Relaxed structures: CaSc2In9

One point defect at a time was put into CaSc2In9: Ca-on-Sc antisite; In vacancy (site 2 of 4); Ca interstitial. The perfect cell has 24 atoms. Its lattice was held, and the atoms relaxed.

CaSc2In9 (P4/mmm), relaxed in r2SCAN:
{"group": "P4/mmm", "cell": {"a": 4.548, "c": 13.729}, "sites": [["Ca", "1a", 0, 0, 0], ["In", "1c", 0.5, 0.5, 0], ["In", "2e", 0, 0.5, 0.5], ["In", "2h", 0.5, 0.5, 0.336], ["In", "4i", 0, 0.5, 0.1751], ["Sc", "2g", 0, 0, 0.3402]]}

CaSc2In9 (P4/mmm), relaxed in PBEsol:
{"group": "P4/mmm", "cell": {"a": 4.502, "c": 13.611}, "sites": [["Ca", "1a", 0, 0, 0], ["In", "1c", 0.5, 0.5, 0], ["In", "2e", 0, 0.5, 0.5], ["In", "2h", 0.5, 0.5, 0.336], ["In", "4i", 0, 0.5, 0.1748], ["Sc", "2g", 0, 0, 0.3401]]}

CaSc2In9 (P4/mmm), relaxed in r2SCAN+D3(BJ)-ATM:
{"group": "P4/mmm", "cell": {"a": 4.522, "c": 13.64}, "sites": [["Ca", "1a", 0, 0, 0], ["In", "1c", 0.5, 0.5, 0], ["In", "2e", 0, 0.5, 0.5], ["In", "2h", 0.5, 0.5, 0.3359], ["In", "4i", 0, 0.5, 0.1746], ["Sc", "2g", 0, 0, 0.3398]]}

A neutral Ca-on-Sc antisite in CaSc2In9 (P4/mmm), 24-atom cell, relaxed in r2SCAN:
{"group": "I4mm", "cell": {"a": 6.431, "c": 27.458}, "sites": [["Ca", "2a", 0, 0, 0.1693], ["Ca", "2a", 0, 0, 0.4975], ["Ca", "2a", 0, 0, 0.9996], ["In", "4b", 0, 0.5, 0.1679], ["In", "4b", 0, 0.5, 0.3326], ["In", "4b", 0, 0.5, 0.4994], ["In", "8c", 0.2464, 0.2464, 0.5855], ["In", "8c", 0.2473, 0.2473, 0.7518], ["In", "8c", 0.2498, 0.2498, 0.9127], ["Sc", "2a", 0, 0, 0.3307], ["Sc", "2a", 0, 0, 0.6705], ["Sc", "2a", 0, 0, 0.8325]]}

A neutral Ca-on-Sc antisite in CaSc2In9 (P4/mmm), 24-atom cell, relaxed in PBEsol:
{"group": "I4mm", "cell": {"a": 6.367, "c": 27.221}, "sites": [["Ca", "2a", 0, 0, 0.1693], ["Ca", "2a", 0, 0, 0.4976], ["Ca", "2a", 0, 0, 0.9996], ["In", "4b", 0, 0.5, 0.168], ["In", "4b", 0, 0.5, 0.3326], ["In", "4b", 0, 0.5, 0.4994], ["In", "8c", 0.2467, 0.2467, 0.5855], ["In", "8c", 0.2474, 0.2474, 0.7517], ["In", "8c", 0.2498, 0.2498, 0.9128], ["Sc", "2a", 0, 0, 0.3308], ["Sc", "2a", 0, 0, 0.6704], ["Sc", "2a", 0, 0, 0.8324]]}

A neutral Ca-on-Sc antisite in CaSc2In9 (P4/mmm), 24-atom cell, relaxed in r2SCAN+D3(BJ)-ATM:
{"group": "I4mm", "cell": {"a": 6.395, "c": 27.28}, "sites": [["Ca", "2a", 0, 0, 0.1692], ["Ca", "2a", 0, 0, 0.4976], ["Ca", "2a", 0, 0, 0.9997], ["In", "4b", 0, 0.5, 0.1679], ["In", "4b", 0, 0.5, 0.3326], ["In", "4b", 0, 0.5, 0.4994], ["In", "8c", 0.2466, 0.2466, 0.5854], ["In", "8c", 0.2474, 0.2474, 0.7517], ["In", "8c", 0.2498, 0.2498, 0.9129], ["Sc", "2a", 0, 0, 0.3309], ["Sc", "2a", 0, 0, 0.6702], ["Sc", "2a", 0, 0, 0.8325]]}

A neutral In vacancy (site 2 of 4) in CaSc2In9 (P4/mmm), 24-atom cell, relaxed in r2SCAN:
{"group": "Fmmm", "cell": {"a": 9.095, "b": 9.095, "c": 27.458}, "sites": [["Ca", "8d", 0.25, 0, 0.25], ["In", "4b", 0, 0, 0.5], ["In", "8c", 0, 0.25, 0.25], ["In", "8e", 0.25, 0.25, 0], ["In", "8i", 0, 0, 0.161], ["In", "8i", 0, 0, 0.3391], ["In", "16j", 0.25, 0.25, 0.1613], ["In", "16m", 0, 0.2338, 0.0766], ["Sc", "16n", 0.242, 0, 0.4196]]}

A neutral In vacancy (site 2 of 4) in CaSc2In9 (P4/mmm), 24-atom cell, relaxed in PBEsol:
{"group": "Fmmm", "cell": {"a": 9.004, "b": 9.004, "c": 27.221}, "sites": [["Ca", "8d", 0.25, 0, 0.25], ["In", "4b", 0, 0, 0.5], ["In", "8c", 0, 0.25, 0.25], ["In", "8e", 0.25, 0.25, 0], ["In", "8i", 0, 0, 0.1614], ["In", "8i", 0, 0, 0.3391], ["In", "16j", 0.25, 0.25, 0.1614], ["In", "16m", 0, 0.2332, 0.0766], ["Sc", "16n", 0.2417, 0, 0.4195]]}

A neutral In vacancy (site 2 of 4) in CaSc2In9 (P4/mmm), 24-atom cell, relaxed in r2SCAN+D3(BJ)-ATM:
{"group": "Fmmm", "cell": {"a": 9.044, "b": 9.044, "c": 27.28}, "sites": [["Ca", "8d", 0.25, 0, 0.25], ["In", "4b", 0, 0, 0.5], ["In", "8c", 0, 0.25, 0.25], ["In", "8e", 0.25, 0.25, 0], ["In", "8i", 0, 0, 0.1613], ["In", "8i", 0, 0, 0.3389], ["In", "16j", 0.25, 0.25, 0.1615], ["In", "16m", 0, 0.2337, 0.0766], ["Sc", "16n", 0.2423, 0, 0.4195]]}

A neutral Ca interstitial in CaSc2In9 (P4/mmm), 24-atom cell, relaxed in r2SCAN:
25
Lattice="-4.5475 4.5475 0 -4.5475 -4.5475 0 4.5475 0 13.729" pbc="T T T"
Ca -4.622 -4.448 0.032
Ca -4.622 -0.127 0.032
In -6.784 2.26 0.049
In -2.237 2.26 1.395
Ca -4.918 2.26 2.615
In -4.367 -2.288 2.663
In -2.5 -0.063 2.856
In -7.047 0.035 2.856
In -2.503 2.26 4.788
In -2.424 -2.288 4.949
Sc -4.772 -0.11 5.01
Sc -0.225 0.082 5.01
In -0.168 -2.288 6.969
In -2.479 -0.046 7.027
In 2.068 0.018 7.027
In -0.182 2.26 7.039
In -2.454 2.26 9.006
Sc -4.721 0.014 9.07
Sc -0.174 -0.042 9.07
In -2.434 -2.288 9.226
In -0.314 2.26 11.19
In 0.066 -2.288 11.269
In 2.151 -0.23 11.279
In -2.396 0.202 11.279
In -2.447 -2.288 12.555

A neutral Ca interstitial in CaSc2In9 (P4/mmm), 24-atom cell, relaxed in PBEsol:
25
Lattice="-4.5022 4.5022 0 -4.5022 -4.5022 0 4.5022 0 13.6107" pbc="T T T"
Ca -4.591 -0.122 0.032
Ca -0.089 0.095 0.032
In -6.741 2.237 0.075
In -2.214 2.237 1.383
Ca -4.856 2.237 2.593
In -4.334 -2.265 2.664
In -2.463 -0.078 2.817
In -6.965 0.05 2.817
In -2.468 2.237 4.745
In -2.381 -2.265 4.909
Sc -4.71 -0.106 4.958
Sc -0.208 0.078 4.958
In -0.163 -2.265 6.914
In -2.444 -0.04 6.961
In 2.059 0.012 6.961
In -0.169 2.237 6.973
In -2.428 2.237 8.924
Sc -4.671 0.011 8.997
Sc -0.168 -0.039 8.997
In -2.408 -2.265 9.145
In -0.33 2.237 11.098
In 0.052 -2.265 11.174
In 2.119 -0.223 11.175
In -2.383 0.195 11.175
In -2.446 -2.265 12.45

A neutral Ca interstitial in CaSc2In9 (P4/mmm), 24-atom cell, relaxed in r2SCAN+D3(BJ)-ATM:
25
Lattice="-4.522 4.522 0 -4.522 -4.522 0 4.522 0 13.6398" pbc="T T T"
Ca -4.605 -0.12 0.036
Ca -0.083 0.092 0.036
In -6.76 2.247 0.062
In -2.222 2.247 1.386
In -4.342 -2.275 2.646
Ca -4.883 2.247 2.595
In -2.479 -0.07 2.825
In -7.001 0.042 2.825
In -2.483 2.247 4.753
In -2.404 -2.275 4.914
Sc -4.738 -0.106 4.97
Sc -0.216 0.079 4.97
In -0.165 -2.275 6.924
In -2.461 -0.044 6.979
In 2.061 0.016 6.979
In -0.177 2.247 6.99
In -2.44 2.247 8.948
Sc -4.694 0.013 9.015
Sc -0.172 -0.041 9.015
In -2.421 -2.275 9.166
In -0.322 2.247 11.124
In 0.06 -2.275 11.202
In 2.134 -0.227 11.209
In -2.388 0.199 11.209
In -2.444 -2.275 12.476
